Relaxed structures: Cu2CdO4

In Cu2CdO4, every O atom was replaced by S or Se. Each began in the structure of Cu2CdO4, and the atoms and the lattice relaxed within its symmetry.

Cu2CdO4 (I41/a), relaxed in r2SCAN (VASP):
{"group": "I4_1/a", "origin": 2, "cell": {"a": 5.662, "c": 9.389}, "sites": [["Cd", "4a", 0, 0.25, 0.125], ["Cu", "8d", 0, 0, 0.5], ["O", "16f", 0.1419, 0.0289, 0.3249]]}

Cu2CdO4 (I41/a), relaxed in vdW-DF-cx (SIESTA):
{"group": "I4_1/a", "origin": 2, "cell": {"a": 5.644, "c": 9.469}, "sites": [["Cd", "4a", 0, 0.25, 0.125], ["Cu", "8d", 0, 0, 0.5], ["O", "16f", 0.1429, 0.0338, 0.3247]]}

Cu2CdS4 (I41/a), relaxed in PBEsol (GPAW):
{"group": "I4_1/a", "origin": 2, "cell": {"a": 6.639, "c": 11.186}, "sites": [["Cd", "4a", 0, 0.25, 0.125], ["Cu", "8d", 0, 0, 0.5], ["S", "16f", 0.1527, 0.0417, 0.323]]}

Cu2CdS4 (I41/a), relaxed in vdW-DF-cx (SIESTA):
{"group": "I4_1/a", "origin": 2, "cell": {"a": 6.585, "c": 11.528}, "sites": [["Cd", "4a", 0, 0.25, 0.125], ["Cu", "8d", 0, 0, 0.5], ["S", "16f", 0.1482, 0.0456, 0.3242]]}

Cu2CdSe4 (I41/a), relaxed in PBEsol (GPAW):
{"group": "I4_1/a", "origin": 2, "cell": {"a": 6.948, "c": 11.816}, "sites": [["Cd", "4a", 0, 0.25, 0.125], ["Cu", "8d", 0, 0, 0.5], ["Se", "16f", 0.1551, 0.0463, 0.3226]]}

Cu2CdSe4 (I41/a), relaxed in vdW-DF-cx (SIESTA):
{"group": "I4_1/a", "origin": 2, "cell": {"a": 6.89, "c": 12.369}, "sites": [["Cd", "4a", 0, 0.25, 0.125], ["Cu", "8d", 0, 0, 0.5], ["Se", "16f", 0.1492, 0.0512, 0.3248]]}
